Relaxed structures: TiTaCo3Al3

One point defect at a time was put into TiTaCo3Al3: Ti-on-Al antisite (next to 4 Al, 4 Co and 4 Ta); Al-on-Ti antisite; Ti-on-Ta antisite. The perfect cell has 32 atoms. Its lattice was held, and the atoms relaxed.

A neutral Ti-on-Al antisite (next to 4 Al, 4 Co and 4 Ta) in TiTaCo3Al3 (P-4m2), 32-atom cell, spin-polarized, relaxed in PBEsol (VASP):
{"group": "I-4m2", "cell": {"a": 7.423, "c": 15.334}, "sites": [["Al", "2d", 0, 0.5, 0.75], ["Al", "4e", 0, 0, 0.2524], ["Al", "8i", 0, 0.2461, 0.1186], ["Al", "8i", 0, 0.2522, 0.6177], ["Co", "2a", 0, 0, 0], ["Co", "2b", 0, 0, 0.5], ["Co", "4f", 0, 0.5, 0.0006], ["Co", "8i", 0, 0.2442, 0.3774], ["Co", "8i", 0, 0.253, 0.8712], ["Ta", "8h", 0.2489, 0.2511, 0.25], ["Ti", "2c", 0, 0.5, 0.25], ["Ti", "8g", 0.2498, 0.2498, 0.5]]}

A neutral Al-on-Ti antisite in TiTaCo3Al3 (P-4m2), 32-atom cell, spin-polarized, relaxed in PBEsol (VASP):
{"group": "I-4m2", "cell": {"a": 7.423, "c": 15.334}, "sites": [["Al", "2b", 0, 0, 0.5], ["Al", "8h", 0.2493, 0.2507, 0.75], ["Al", "8i", 0, 0.2454, 0.3828], ["Al", "8i", 0, 0.2515, 0.8827], ["Co", "8g", 0.2491, 0.2491, 0], ["Co", "8i", 0, 0.2472, 0.6281], ["Co", "8i", 0, 0.255, 0.1288], ["Ta", "2c", 0, 0.5, 0.25], ["Ta", "2d", 0, 0.5, 0.75], ["Ta", "4e", 0, 0, 0.2463], ["Ti", "2a", 0, 0, 0], ["Ti", "4f", 0, 0.5, 0.0007]]}

A neutral Ti-on-Ta antisite in TiTaCo3Al3 (P-4m2), 32-atom cell, spin-polarized, relaxed in PBEsol (VASP):
{"group": "I-4m2", "cell": {"a": 7.423, "c": 15.334}, "sites": [["Al", "8h", 0.248, 0.252, 0.75], ["Al", "8i", 0, 0.2497, 0.3815], ["Al", "8i", 0, 0.252, 0.882], ["Co", "8g", 0.2499, 0.2499, 0], ["Co", "8i", 0, 0.2477, 0.1275], ["Co", "8i", 0, 0.2533, 0.6282], ["Ta", "2c", 0, 0.5, 0.25], ["Ta", "4e", 0, 0, 0.2504], ["Ti", "2a", 0, 0, 0], ["Ti", "2b", 0, 0, 0.5], ["Ti", "2d", 0, 0.5, 0.75], ["Ti", "4f", 0, 0.5, 0.0012]]}
